Co3Ni2GeSi4 (Amm2)

The starting structure is that of CoSi (Pm-3m), with 1/5 of the Si replaced by Ge and 2/5 of the Co replaced by Ni in one ordered arrangement.

Method
Structure relaxed by r2SCAN in the program VASP. Relaxed separately: PBEsol (VASP) and GAM (VASP).

Computing times, on virtual CPUs of a shared Intel Xeon server
Method | k-points | One run
r2SCAN (VASP) | 11×8×8 | not given
r2SCAN (GPAW) | 11×8×8 | 17 min on 8 CPUs
PBEsol (VASP) | 11×8×8 | not given
GAM (VASP) | 11×8×8 | not given
One run is the wall time to compute the 10-atom cell from scratch, at fixed geometry with those k-points, plus any analysis of its bands, orbitals and charges, which differs between methods.

A machine-learned potential finds that this structure, once disturbed, distorts and gains at least 35 meV per atom. The properties listed below are for a state with no moment on Co or Ni. GAM is a nonseparable gradient functional of the Minnesota family, made for molecules, including those with transition metals. The density of states is a broadened average over interpolated bands, and can be 20% or more from the value at the Fermi level itself.

Structure
The crystal is orthorhombic (Amm2). Its primitive cell in POSCAR format:
Co3Ni2GeSi4
1.0
-2.7905 0 0
0 3.8895 0
0 -1.9448 -10.0648
Si Co Ni Ge
4 3 2 1
Direct
0.5 0.4994 0.9989
0.5 0.9028 0.8056
0.5 0.3016 0.6031
0.5 0.0965 0.193
0 0.9973 0.9947
0 0.2062 0.4124
0 0.591 0.1819
0 0.4016 0.8031
0 0.8083 0.6165
0.5 0.6953 0.3907

Properties
Formation energy (eV/atom): r2SCAN gives −0.189, PBEsol gives −0.395, GAM gives −0.798
Volume per atom (Å³): r2SCAN gives 10.92, PBEsol gives 10.94, GAM gives 10.64
Density of states at E_F (states/eV per atom): r2SCAN gives 0.59, PBEsol gives 0.67, GAM gives 0.65

It has no band gap in r2SCAN, and the states at the Fermi level are mainly Co d. The machine-learned potential PET-OMat-S has no result, as it relaxes the parent to another structure.